Relaxed structures: Ag2CdGeS4

Films of Ag2CdGeS4 with (100) faces were cut to different thicknesses. Each has the bulk's composition, and bare surfaces. Indices refer to the conventional cell of the ordered crystal (I-42m). The in-plane lattice was held at the bulk's, and all atoms relaxed.

Ag2CdGeS4 (I-42m), relaxed in r2SCAN:
{"group": "I-42m", "cell": {"a": 5.608, "c": 11.708}, "sites": [["Ag", "4d", 0, 0.5, 0.25], ["Cd", "2a", 0, 0, 0], ["Ge", "2b", 0, 0, 0.5], ["S", "8i", 0.2248, 0.2248, 0.6153]]}

Ag2CdGeS4 (I-42m), relaxed in r2SCAN+rVV10:
{"group": "I-42m", "cell": {"a": 5.58, "c": 11.643}, "sites": [["Ag", "4d", 0, 0.5, 0.25], ["Cd", "2a", 0, 0, 0], ["Ge", "2b", 0, 0, 0.5], ["S", "8i", 0.2252, 0.2252, 0.6158]]}

The (100) surface of Ag2CdGeS4 (I-42m), 5.6 Å film, relaxed in r2SCAN:
16
Lattice="5.6082 0 0 0 11.7075 0 0 0 18.3239" pbc="T T F"
S 1.557 1.271 6.451
S 4.051 10.437 6.451
Ge 2.804 0 7.632
Ag 0.051 2.288 8.008
Ag 5.557 9.42 8.008
Cd 2.804 5.854 8.594
S 0.927 4.453 9.016
S 4.681 7.254 9.016
S 3.731 1.4 9.308
S 1.877 10.307 9.308
Cd 0 0 9.729
Ag 2.855 3.566 10.316
Ag 2.753 8.141 10.316
Ge 0 5.854 10.692
S 4.361 4.583 11.873
S 1.247 7.125 11.873

The (100) surface of Ag2CdGeS4 (I-42m), 5.6 Å film, relaxed in PBEsol:
16
Lattice="5.5797 0 0 0 11.4555 0 0 0 18.3239" pbc="T T F"
S 1.539 1.277 6.431
S 4.041 10.179 6.431
Ge 2.79 0 7.621
Ag 0.055 2.227 8.006
Ag 5.525 9.228 8.006
Cd 2.79 5.728 8.587
S 0.929 4.325 9.032
S 4.651 7.13 9.032
S 3.719 1.402 9.292
S 1.861 10.053 9.292
Cd 0 0 9.737
Ag 2.844 3.501 10.318
Ag 2.735 7.955 10.318
Ge 0 5.728 10.703
S 4.329 4.451 11.893
S 1.251 7.005 11.893

The (100) surface of Ag2CdGeS4 (I-42m), 8.4 Å film, relaxed in r2SCAN:
24
Lattice="5.6082 0 0 0 11.7075 0 0 0 21.1137" pbc="T T F"
S 1.988 1.569 6.223
S 3.621 10.138 6.223
Ge 2.804 0 7.488
Ag 0.137 1.824 7.582
Ag 5.471 9.883 7.582
Cd 2.804 5.854 8.631
S 4 1.292 9.05
S 1.608 10.415 9.05
S 1.044 4.373 9.191
S 4.564 7.335 9.191
Cd 0 0 10.557
Ag 2.804 2.948 10.557
Ge 0 5.854 10.557
Ag 2.804 8.76 10.557
S 4.564 4.373 11.923
S 1.044 7.335 11.923
S 1.608 1.292 12.064
S 4 10.415 12.064
Cd 2.804 5.854 12.483
Ag 5.471 1.824 13.531
Ag 0.137 9.883 13.531
Ge 2.804 0 13.626
S 3.621 1.569 14.891
S 1.988 10.138 14.891

The (100) surface of Ag2CdGeS4 (I-42m), 8.4 Å film, relaxed in PBEsol:
24
Lattice="5.5797 0 0 0 11.4555 0 0 0 21.1137" pbc="T T F"
S 1.934 1.552 6.3
S 3.646 9.904 6.3
Ge 2.79 0 7.571
Ag 0.179 1.864 7.74
Ag 5.401 9.592 7.74
Cd 2.79 5.728 8.723
S 3.968 1.324 9.12
S 1.025 4.21 9.143
S 4.555 7.246 9.143
S 1.612 10.131 9.12
Cd 0 0 10.557
Ag 2.79 3.042 10.557
Ge 0 5.728 10.557
Ag 2.79 8.414 10.557
S 1.612 1.324 11.994
S 4.555 4.21 11.971
S 1.025 7.246 11.971
S 3.968 10.131 11.994
Cd 2.79 5.728 12.391
Ag 5.401 1.864 13.374
Ag 0.179 9.592 13.374
Ge 2.79 0 13.543
S 3.646 1.552 14.813
S 1.934 9.904 14.813

The (100) surface of Ag2CdGeS4 (I-42m), 8.4 Å film, relaxed in HSE06:
24
Lattice="5.6203 0 0 0 11.7819 0 0 0 21.1137" pbc="T T F"
S 2.028 1.587 6.195
S 3.592 10.195 6.195
Ag 0.095 1.82 7.448
Ag 5.525 9.962 7.448
Ge 2.81 0 7.46
Cd 2.81 5.891 8.605
S 4.038 1.265 9.001
S 1.583 10.517 9.001
S 1.065 4.43 9.224
S 4.555 7.352 9.224
Cd 0 0 10.557
Ag 2.81 2.837 10.557
Ge 0 5.891 10.557
Ag 2.81 8.945 10.557
S 4.555 4.43 11.89
S 1.065 7.352 11.89
S 1.583 1.265 12.113
S 4.038 10.517 12.113
Cd 2.81 5.891 12.509
Ge 2.81 0 13.654
Ag 5.525 1.82 13.666
Ag 0.095 9.962 13.666
S 3.592 1.587 14.918
S 2.028 10.195 14.918

The (100) surface of Ag2CdGeS4 (I-42m), 11.2 Å film, relaxed in r2SCAN:
32
Lattice="5.6082 0 0 0 11.7075 0 0 0 23.9036" pbc="T T F"
S 1.944 1.556 6.232
S 3.665 10.151 6.232
Ge 2.804 0 7.457
Ag 0.132 1.89 7.642
Ag 5.476 9.817 7.642
Cd 2.804 5.854 8.924
S 3.965 1.281 9.066
S 1.643 10.427 9.066
S 0.949 4.394 9.171
S 4.659 7.313 9.171
Ag 2.576 2.861 10.421
Ag 3.032 8.847 10.421
Cd 0 0 10.458
Ge 0 5.854 10.625
S 4.212 4.506 11.724
S 1.397 7.202 11.724
S 1.408 1.348 12.18
S 4.201 10.359 12.18
Ge 2.804 0 13.279
Cd 2.804 5.854 13.446
Ag 5.38 2.993 13.483
Ag 0.228 8.715 13.483
S 3.753 1.459 14.733
S 1.855 10.248 14.733
S 1.161 4.573 14.837
S 4.447 7.135 14.837
Cd 0 0 14.979
Ag 2.936 3.963 16.262
Ag 2.672 7.744 16.262
Ge 0 5.854 16.446
S 4.748 4.297 17.672
S 0.86 7.41 17.672

The (100) surface of Ag2CdGeS4 (I-42m), 11.2 Å film, relaxed in PBEsol:
32
Lattice="5.5797 0 0 0 11.4555 0 0 0 23.9036" pbc="T T F"
S 1.906 1.556 6.273
S 3.674 9.9 6.273
Ge 2.79 0 7.496
Ag 0.17 1.89 7.742
Ag 5.409 9.565 7.742
Cd 2.79 5.728 8.975
S 3.943 1.298 9.095
S 1.636 10.158 9.095
S 0.941 4.259 9.178
S 4.639 7.196 9.178
Ag 2.645 2.913 10.443
Ag 2.935 8.543 10.443
Cd 0 0 10.452
Ge 0 5.728 10.654
S 4.216 4.36 11.806
S 1.363 7.096 11.806
S 1.426 1.368 12.098
S 4.153 10.087 12.098
Ge 2.79 0 13.25
Ag 5.435 2.815 13.46
Cd 2.79 5.728 13.452
Ag 0.145 8.64 13.46
S 3.731 1.468 14.726
S 1.849 9.987 14.726
S 1.154 4.43 14.808
S 4.426 7.025 14.808
Cd 0 0 14.928
Ag 2.96 3.837 16.161
Ag 2.62 7.618 16.161
Ge 0 5.728 16.408
S 4.696 4.172 17.631
S 0.884 7.283 17.631

The (100) surface of Ag2CdGeS4 (I-42m), 11.2 Å film, relaxed in HSE06:
32
Lattice="5.6203 0 0 0 11.7819 0 0 0 23.9036" pbc="T T F"
S 1.987 1.571 6.186
S 3.634 10.211 6.186
Ge 2.81 0 7.421
Ag 0.083 1.876 7.479
Ag 5.538 9.906 7.479
Cd 2.81 5.891 8.91
S 3.998 1.271 9.002
S 1.623 10.511 9.002
S 0.967 4.447 9.215
S 4.653 7.335 9.215
Cd 0 0 10.429
Ag 2.652 2.87 10.4
Ag 2.968 8.911 10.4
Ge 0 5.891 10.654
S 4.237 4.551 11.759
S 1.383 7.231 11.759
S 1.427 1.34 12.144
S 4.193 10.442 12.144
Ge 2.81 0 13.25
Ag 5.463 3.021 13.504
Cd 2.81 5.891 13.475
Ag 0.158 8.761 13.504
S 3.777 1.444 14.689
S 1.843 10.338 14.689
S 1.188 4.62 14.901
S 4.433 7.162 14.901
Cd 0 0 14.994
Ag 2.893 4.015 16.424
Ag 2.728 7.766 16.424
Ge 0 5.891 16.483
S 4.797 4.32 17.718
S 0.824 7.462 17.718

The (100) surface of Ag2CdGeS4 (I-42m), 13.9 Å film, relaxed in r2SCAN:
40
Lattice="5.6082 0 0 0 11.7075 0 0 0 26.6934" pbc="T T F"
S 2.017 1.599 6.234
S 3.591 10.109 6.234
Ge 2.804 0 7.467
Ag 0.154 1.844 7.589
Ag 5.454 9.863 7.589
Cd 2.804 5.854 8.839
S 4.025 1.248 9.053
S 1.584 10.459 9.053
S 0.961 4.392 9.158
S 4.647 7.315 9.158
Ag 2.679 2.904 10.339
Ag 2.93 8.804 10.339
Cd 0 0 10.585
Ge 0 5.854 10.597
S 4.266 4.499 11.758
S 1.342 7.209 11.758
S 1.555 1.383 12.104
S 4.053 10.325 12.104
Ge 2.804 0 13.347
Ag 0 2.964 13.347
Cd 2.804 5.854 13.347
Ag 0 8.744 13.347
S 4.053 1.383 14.589
S 1.555 10.325 14.589
S 1.342 4.499 14.935
S 4.266 7.209 14.935
Cd 0 0 16.109
Ge 0 5.854 16.096
Ag 2.93 2.904 16.355
Ag 2.679 8.804 16.355
S 4.647 4.392 17.535
S 0.961 7.315 17.535
S 1.584 1.248 17.64
S 4.025 10.459 17.64
Cd 2.804 5.854 17.854
Ag 5.454 1.844 19.105
Ag 0.154 9.863 19.105
Ge 2.804 0 19.227
S 3.591 1.599 20.46
S 2.017 10.109 20.46

The (100) surface of Ag2CdGeS4 (I-42m), 13.9 Å film, relaxed in PBEsol:
40
Lattice="5.5797 0 0 0 11.4555 0 0 0 26.6934" pbc="T T F"
S 1.976 1.594 6.307
S 3.604 9.861 6.307
Ge 2.79 0 7.54
Ag 0.194 1.858 7.73
Ag 5.386 9.598 7.73
Cd 2.79 5.728 8.907
S 4 1.266 9.118
S 1.579 10.189 9.118
S 0.953 4.245 9.15
S 4.626 7.21 9.15
Ag 2.694 2.925 10.393
Ag 2.886 8.53 10.393
Cd 0 0 10.61
Ge 0 5.728 10.602
S 4.249 4.363 11.801
S 1.331 7.092 11.801
S 1.548 1.392 12.086
S 4.032 10.064 12.086
Ge 2.79 0 13.347
Ag 0 2.877 13.347
Cd 2.79 5.728 13.347
Ag 0 8.578 13.347
S 4.032 1.392 14.607
S 1.548 10.064 14.607
S 1.331 4.363 14.892
S 4.249 7.092 14.892
Cd 0 0 16.083
Ge 0 5.728 16.091
Ag 2.886 2.925 16.301
Ag 2.694 8.53 16.301
S 4.626 4.245 17.543
S 0.953 7.21 17.543
S 1.579 1.266 17.575
S 4 10.189 17.575
Cd 2.79 5.728 17.786
Ag 5.386 1.858 18.963
Ag 0.194 9.598 18.963
Ge 2.79 0 19.153
S 3.604 1.594 20.387
S 1.976 9.861 20.387

The (100) surface of Ag2CdGeS4 (I-42m), 13.9 Å film, relaxed in r2SCAN+rVV10:
40
Lattice="5.5794 0 0 0 11.6432 0 0 0 26.6934" pbc="T T F"
S 2.012 1.605 6.285
S 3.567 10.038 6.285
Ge 2.79 0 7.514
Ag 0.17 1.853 7.666
Ag 5.41 9.79 7.666
Cd 2.79 5.822 8.833
S 3.999 1.244 9.103
S 0.945 4.356 9.147
S 4.634 7.287 9.147
S 1.58 10.399 9.103
Ag 2.655 2.914 10.358
Ag 2.925 8.729 10.358
Cd 0 0 10.623
Ge 0 5.822 10.592
S 4.24 4.471 11.759
S 1.339 7.173 11.759
S 1.546 1.39 12.115
S 4.033 10.253 12.115
Ge 2.79 0 13.347
Ag 0 2.969 13.347
Cd 2.79 5.822 13.347
Ag 0 8.674 13.347
S 4.033 1.39 14.578
S 1.546 10.253 14.578
S 1.339 4.471 14.934
S 4.24 7.173 14.934
Cd 0 0 16.071
Ge 0 5.822 16.101
Ag 2.925 2.914 16.336
Ag 2.655 8.729 16.336
S 4.634 4.356 17.546
S 0.945 7.287 17.546
S 1.58 1.244 17.591
S 3.999 10.399 17.591
Cd 2.79 5.822 17.86
Ag 5.41 1.853 19.028
Ag 0.17 9.79 19.028
Ge 2.79 0 19.179
S 3.567 1.605 20.409
S 2.012 10.038 20.409

The (100) surface of Ag2CdGeS4 (I-42m), 13.9 Å film, relaxed in HSE06:
40
Lattice="5.6203 0 0 0 11.7819 0 0 0 26.6934" pbc="T T F"
S 2.048 1.607 6.194
S 3.573 10.175 6.194
Ge 2.81 0 7.432
Ag 0.104 1.841 7.44
Ag 5.517 9.941 7.44
Cd 2.81 5.891 8.822
S 4.051 1.238 8.992
S 1.57 10.543 8.992
S 0.98 4.445 9.192
S 4.64 7.337 9.192
Ag 2.709 2.872 10.328
Ag 2.911 8.909 10.328
Cd 0 0 10.544
Ge 0 5.891 10.615
S 4.28 4.539 11.763
S 1.34 7.243 11.763
S 1.558 1.364 12.094
S 4.063 10.418 12.094
Ge 2.81 0 13.347
Ag 0 2.951 13.347
Cd 2.81 5.891 13.347
Ag 0 8.831 13.347
S 4.063 1.364 14.6
S 1.558 10.418 14.6
S 1.34 4.539 14.931
S 4.28 7.243 14.931
Cd 0 0 16.149
Ge 0 5.891 16.079
Ag 2.911 2.872 16.366
Ag 2.709 8.909 16.366
S 4.64 4.445 17.501
S 0.98 7.337 17.501
S 1.57 1.238 17.702
S 4.051 10.543 17.702
Cd 2.81 5.891 17.871
Ge 2.81 0 19.262
Ag 5.517 1.841 19.253
Ag 0.104 9.941 19.253
S 3.573 1.607 20.499
S 2.048 10.175 20.499
